Relaxed structures: TaTe4

Shear strain was applied to TaTe4 between [110] and [001]. The strain is the decrease of the right angle between them, in hundredths of a radian. Only the atoms relaxed in the strained cells.

TaTe4 (P4/mcc), relaxed in LDA (VASP):
{"group": "P4/mcc", "cell": {"a": 6.461, "c": 6.738}, "sites": [["Ta", "2a", 0, 0, 0.25], ["Te", "8m", 0.1462, 0.3249, 0]]}

TaTe4 (P4/mcc), relaxed in BEEF-vdW (VASP):
{"group": "P4/mcc", "cell": {"a": 6.672, "c": 6.927}, "sites": [["Ta", "2a", 0, 0, 0.25], ["Te", "8m", 0.1408, 0.321, 0]]}

TaTe4 (P4/mcc), relaxed in r2SCAN+D3(BJ)-ATM (our DFT code):
{"group": "P4/mcc", "cell": {"a": 6.566, "c": 6.865}, "sites": [["Ta", "2a", 0, 0, 0.25], ["Te", "8m", 0.1411, 0.3234, 0]]}

TaTe4 (P4/mcc), relaxed in optB88-vdW (CP2K):
{"group": "P4/mcc", "cell": {"a": 6.686, "c": 6.92}, "sites": [["Ta", "2a", 0, 0, 0.25], ["Te", "8m", 0.1426, 0.3221, 0]]}

TaTe4 (P4/mcc), +1.12% shear strain between [110] and [001], relaxed in r2SCAN (our DFT code):
{"group": "C2/c", "cell": {"a": 9.36, "b": 9.36, "c": 6.916, "beta": 90.64}, "sites": [["Ta", "4e", 0, 0.0002, 0.25], ["Te", "8f", 0.0915, 0.2301, 0.501], ["Te", "8f", 0.23, 0.0914, 0.0027]]}

TaTe4 (P4/mcc), +1.12% shear strain between [110] and [001], relaxed in PBEsol (our DFT code):
{"group": "C2/c", "cell": {"a": 9.204, "b": 9.204, "c": 6.784, "beta": 90.64}, "sites": [["Ta", "4e", 0, 0.0003, 0.25], ["Te", "8f", 0.09, 0.2341, 0.5013], ["Te", "8f", 0.2341, 0.09, 0.003]]}

TaTe4 (P4/mcc), +1.12% shear strain between [110] and [001], relaxed in LDA (VASP):
{"group": "C2/c", "cell": {"a": 9.138, "b": 9.138, "c": 6.738, "beta": 90.64}, "sites": [["Ta", "4e", 0, 0.0002, 0.25], ["Te", "8f", 0.0893, 0.2356, 0.5012], ["Te", "8f", 0.2356, 0.0893, 0.003]]}

TaTe4 (P4/mcc), +1.12% shear strain between [110] and [001], relaxed in r2SCAN+D3(BJ)-ATM (our DFT code):
{"group": "C2/c", "cell": {"a": 9.284, "b": 9.284, "c": 6.863, "beta": 90.64}, "sites": [["Ta", "4e", 0, 0.0003, 0.25], ["Te", "8f", 0.0911, 0.2323, 0.5012], ["Te", "8f", 0.2323, 0.0911, 0.0028]]}

TaTe4 (P4/mcc), +1.12% shear strain between [110] and [001], relaxed in HSE06 (our DFT code):
{"group": "C2/c", "cell": {"a": 9.276, "b": 9.275, "c": 6.859, "beta": 90.64}, "sites": [["Ta", "4e", 0, 0.0002, 0.25], ["Te", "8f", 0.0922, 0.2314, 0.5009], ["Te", "8f", 0.2314, 0.0922, 0.0026]]}

TaTe4 (P4/mcc), +1.12% shear strain between [110] and [001], relaxed in optB88-vdW (CP2K):
{"group": "C2/c", "cell": {"a": 9.456, "b": 9.456, "c": 6.92, "beta": 90.64}, "sites": [["Ta", "4e", 0, 0.0002, 0.25], ["Te", "8f", 0.0898, 0.2324, 0.501], ["Te", "8f", 0.2324, 0.0898, 0.0028]]}

TaTe4 (P4/mcc), +2.25% shear strain between [110] and [001], relaxed in r2SCAN (our DFT code):
{"group": "C2/c", "cell": {"a": 9.361, "b": 9.36, "c": 6.917, "beta": 91.29}, "sites": [["Ta", "4e", 0, 0.0003, 0.75], ["Te", "8f", 0.0914, 0.23, 0.0019], ["Te", "8f", 0.2301, 0.0914, 0.5054]]}

TaTe4 (P4/mcc), +2.25% shear strain between [110] and [001], relaxed in PBEsol (our DFT code):
{"group": "C2/c", "cell": {"a": 9.205, "b": 9.204, "c": 6.785, "beta": 91.29}, "sites": [["Ta", "4e", 0, 0.0005, 0.75], ["Te", "8f", 0.09, 0.234, 0.0025], ["Te", "8f", 0.2342, 0.09, 0.506]]}

TaTe4 (P4/mcc), +2.25% shear strain between [110] and [001], relaxed in LDA (VASP):
{"group": "C2/c", "cell": {"a": 9.138, "b": 9.138, "c": 6.738, "beta": 91.29}, "sites": [["Ta", "4e", 0, 0.0004, 0.75], ["Te", "8f", 0.0893, 0.2356, 0.0024], ["Te", "8f", 0.2356, 0.0893, 0.5061]]}

TaTe4 (P4/mcc), +2.25% shear strain between [110] and [001], relaxed in r2SCAN+D3(BJ)-ATM (our DFT code):
{"group": "C2/c", "cell": {"a": 9.285, "b": 9.284, "c": 6.863, "beta": 91.29}, "sites": [["Ta", "4e", 0, 0.0004, 0.75], ["Te", "8f", 0.0911, 0.2323, 0.002], ["Te", "8f", 0.2324, 0.0911, 0.5055]]}

TaTe4 (P4/mcc), +2.25% shear strain between [110] and [001], relaxed in HSE06 (our DFT code):
{"group": "C2/c", "cell": {"a": 9.276, "b": 9.275, "c": 6.859, "beta": 91.29}, "sites": [["Ta", "4e", 0, 0.0003, 0.75], ["Te", "8f", 0.0922, 0.2314, 0.0018], ["Te", "8f", 0.2315, 0.0923, 0.5052]]}

TaTe4 (P4/mcc), +2.25% shear strain between [110] and [001], relaxed in optB88-vdW (CP2K):
{"group": "C2/c", "cell": {"a": 9.456, "b": 9.456, "c": 6.92, "beta": 91.29}, "sites": [["Ta", "4e", 0, 0.0004, 0.75], ["Te", "8f", 0.0898, 0.2324, 0.0019], ["Te", "8f", 0.2324, 0.0898, 0.5056]]}

TaTe4 (P4/mcc), +3.38% shear strain between [110] and [001], relaxed in r2SCAN (our DFT code):
{"group": "C2/c", "cell": {"a": 9.362, "b": 9.36, "c": 6.917, "beta": 91.94}, "sites": [["Ta", "4e", 0, 0.0005, 0.75], ["Te", "8f", 0.0914, 0.23, 0.0028], ["Te", "8f", 0.2301, 0.0915, 0.5079]]}

TaTe4 (P4/mcc), +3.38% shear strain between [110] and [001], relaxed in PBEsol (our DFT code):
{"group": "C2/c", "cell": {"a": 9.206, "b": 9.204, "c": 6.785, "beta": 91.94}, "sites": [["Ta", "4e", 0, 0.0007, 0.75], ["Te", "8f", 0.09, 0.234, 0.0036], ["Te", "8f", 0.2344, 0.0901, 0.5089]]}

TaTe4 (P4/mcc), +3.38% shear strain between [110] and [001], relaxed in LDA (VASP):
{"group": "C2/c", "cell": {"a": 9.139, "b": 9.138, "c": 6.739, "beta": 91.94}, "sites": [["Ta", "4e", 0, 0.0006, 0.75], ["Te", "8f", 0.0894, 0.2355, 0.0035], ["Te", "8f", 0.2357, 0.0895, 0.509]]}

TaTe4 (P4/mcc), +3.38% shear strain between [110] and [001], relaxed in BEEF-vdW (VASP):
{"group": "C2/c", "cell": {"a": 9.437, "b": 9.435, "c": 6.928, "beta": 91.94}, "sites": [["Ta", "4e", 0, 0.0005, 0.75], ["Te", "8f", 0.0901, 0.2309, 0.0028], ["Te", "8f", 0.2311, 0.0901, 0.5082]]}

TaTe4 (P4/mcc), +3.38% shear strain between [110] and [001], relaxed in r2SCAN+D3(BJ)-ATM (our DFT code):
{"group": "C2/c", "cell": {"a": 9.286, "b": 9.284, "c": 6.864, "beta": 91.94}, "sites": [["Ta", "4e", 0, 0.0006, 0.75], ["Te", "8f", 0.0911, 0.2323, 0.0029], ["Te", "8f", 0.2324, 0.0911, 0.5082]]}

TaTe4 (P4/mcc), +3.38% shear strain between [110] and [001], relaxed in HSE06 (our DFT code):
{"group": "C2/c", "cell": {"a": 9.277, "b": 9.275, "c": 6.86, "beta": 91.94}, "sites": [["Ta", "4e", 0, 0.0004, 0.75], ["Te", "8f", 0.0923, 0.2314, 0.0027], ["Te", "8f", 0.2315, 0.0923, 0.5078]]}

TaTe4 (P4/mcc), +3.38% shear strain between [110] and [001], relaxed in optB88-vdW (CP2K):
{"group": "C2/c", "cell": {"a": 9.457, "b": 9.456, "c": 6.921, "beta": 91.94}, "sites": [["Ta", "4e", 0, 0.0006, 0.75], ["Te", "8f", 0.0898, 0.2324, 0.0028], ["Te", "8f", 0.2325, 0.0898, 0.5083]]}
